Relaxed structures: La2AsTe

The amount of Pb in La2AsTe was varied, by putting it in place of one As atom in cells of 28 and 16 atoms. In each cell the atoms and the lattice relaxed.

La2AsTe (R-3m), relaxed in r2SCAN+SOC:
{"group": "R-3m", "cell": {"a": 4.446, "c": 22.386}, "sites": [["As", "3a", 0, 0, 0], ["La", "6c", 0, 0, 0.259], ["Te", "3b", 0, 0, 0.5]]}

La2AsTe (R-3m), relaxed in HSE06:
{"group": "R-3m", "cell": {"a": 4.423, "c": 22.343}, "sites": [["As", "3a", 0, 0, 0], ["La", "6c", 0, 0, 0.2592], ["Te", "3b", 0, 0, 0.5]]}

Pb substituting for As in La2AsTe (R-3m), 14.3% Pb, relaxed in r2SCAN:
{"group": "R-3", "cell": {"a": 11.86, "c": 22.417}, "sites": [["As", "18f", 0.0453, 0.8094, 0.6666], ["La", "6c", 0, 0, 0.2589], ["La", "18f", 0.0464, 0.8093, 0.4077], ["La", "18f", 0.0508, 0.8028, 0.9234], ["Pb", "3a", 0, 0, 0], ["Te", "3b", 0, 0, 0.5], ["Te", "18f", 0.0512, 0.8132, 0.1657]]}

Pb substituting for As in La2AsTe (R-3m), 14.3% Pb, relaxed in PBEsol:
{"group": "R-3", "cell": {"a": 11.68, "c": 22.056}, "sites": [["As", "18f", 0.0452, 0.8091, 0.6664], ["La", "6c", 0, 0, 0.2585], ["La", "18f", 0.0462, 0.809, 0.4084], ["La", "18f", 0.0516, 0.8022, 0.9227], ["Pb", "3a", 0, 0, 0], ["Te", "3b", 0, 0, 0.5], ["Te", "18f", 0.0516, 0.8142, 0.1655]]}

Pb substituting for As in La2AsTe (R-3m), 14.3% Pb, relaxed in r2SCAN+SOC:
{"group": "R-3", "cell": {"a": 11.853, "c": 22.413}, "sites": [["As", "18f", 0.0454, 0.8093, 0.6666], ["La", "6c", 0, 0, 0.259], ["La", "18f", 0.0465, 0.8093, 0.4077], ["La", "18f", 0.0508, 0.8029, 0.9235], ["Pb", "3a", 0, 0, 0], ["Te", "3b", 0, 0, 0.5], ["Te", "18f", 0.0511, 0.8132, 0.1658]]}

Pb substituting for As in La2AsTe (R-3m), 14.3% Pb, relaxed in HSE06:
{"group": "R-3", "cell": {"a": 11.801, "c": 22.345}, "sites": [["As", "18f", 0.0455, 0.2361, 0.6665], ["La", "6c", 0, 0, 0.259], ["La", "18f", 0.0465, 0.2372, 0.4077], ["La", "18f", 0.0508, 0.2482, 0.9234], ["Pb", "3a", 0, 0, 0], ["Te", "3b", 0, 0, 0.5], ["Te", "18f", 0.0513, 0.2379, 0.1657]]}

Pb substituting for As in La2AsTe (R-3m), 25% Pb, relaxed in r2SCAN:
{"group": "R-3m", "cell": {"a": 9.018, "c": 22.444}, "sites": [["As", "9e", 0, 0.5, 0], ["La", "6c", 0, 0, 0.2591], ["La", "18h", 0.0082, 0.5041, 0.2567], ["Pb", "3a", 0, 0, 0], ["Te", "3b", 0, 0, 0.5], ["Te", "9d", 0, 0.5, 0.5]]}

Pb substituting for As in La2AsTe (R-3m), 25% Pb, relaxed in PBEsol:
{"group": "R-3m", "cell": {"a": 8.885, "c": 22.07}, "sites": [["As", "9e", 0, 0.5, 0], ["La", "6c", 0, 0, 0.2586], ["La", "18h", 0.0091, 0.5045, 0.256], ["Pb", "3a", 0, 0, 0], ["Te", "3b", 0, 0, 0.5], ["Te", "9d", 0, 0.5, 0.5]]}

Pb substituting for As in La2AsTe (R-3m), 25% Pb, relaxed in r2SCAN+SOC:
{"group": "R-3m", "cell": {"a": 9.014, "c": 22.427}, "sites": [["As", "9e", 0, 0.5, 0], ["La", "6c", 0, 0, 0.259], ["La", "18h", 0.0081, 0.504, 0.2567], ["Pb", "3a", 0, 0, 0], ["Te", "3b", 0, 0, 0.5], ["Te", "9d", 0, 0.5, 0.5]]}

Pb substituting for As in La2AsTe (R-3m), 25% Pb, relaxed in HSE06:
{"group": "R-3m", "cell": {"a": 8.977, "c": 22.365}, "sites": [["As", "9e", 0, 0.5, 0], ["La", "6c", 0, 0, 0.2591], ["La", "18h", 0.0084, 0.5042, 0.2567], ["Pb", "3a", 0, 0, 0], ["Te", "3b", 0, 0, 0.5], ["Te", "9d", 0, 0.5, 0.5]]}
